Computed properties of Ti2Ta5 (I4/mmm)

The starting structure is a calculated one from the Alexandria database (agm005531782).

We optimised the atoms and lattice with plane-wave r2SCAN in VASP, keeping the symmetry. For comparison we relaxed it with PBEsol (VASP), the machine-learned potential PET-OMAD-S and SG4 (VASP).

Computing times, on virtual CPUs of a shared Intel Xeon server
Method | k-points | One run
r2SCAN (VASP) | 12×12×12 | 4 min on 4 CPUs
PBEsol (VASP) | 12×12×12 | 2.7 min on 2 CPUs
SG4 (VASP) | 12×12×12 | 3.3 min on 2 CPUs
PET-OMAD-S | n/a | under 1 s on 1 CPU
One run is the wall time to compute the 7-atom cell from scratch, at fixed geometry with those k-points, plus any analysis of its bands, orbitals and charges, which differs between methods.

SG4 is a GGA for solids, built on the semiclassical atom's expansion to fourth order. The density of states is a broadened average over interpolated bands, and can be 20% or more from the value at the Fermi level itself.

data_Ti2Ta5
_symmetry_space_group_name_H-M 'I4/mmm'
_symmetry_Int_Tables_number 139
_cell_length_a 3.314
_cell_length_b 3.314
_cell_length_c 22.767
_cell_angle_alpha 90
_cell_angle_beta 90
_cell_angle_gamma 90
loop_
_atom_site_label
_atom_site_fract_x
_atom_site_fract_y
_atom_site_fract_z
Ti1 0 0 0.2872
Ta1 0 0 0
Ta2 0 0 0.1436
Ta3 0 0 0.4271

Property | r2SCAN | PBEsol | PET-OMAD-S | SG4
Formation energy (eV/atom) | 0.056 | 0.046 | 0.033 | 0.049
Volume per atom (Å³) | 17.86 | 17.34 | 17.29 | 17.44
Bulk modulus (GPa) | n/a | n/a | 149 | n/a
Density of states at E_F (states/eV per atom) | 1.59 | 1.63 | n/a | 1.64
Highest phonon at Γ (cm⁻¹) | n/a | 222 | 237 | n/a

It has no band gap in r2SCAN, and the states at the Fermi level are mainly Ta d and Ti d.

At 0 K, PBEsol finds no imaginary vibration at the zone centre. In r2SCAN it is unstable against its elements.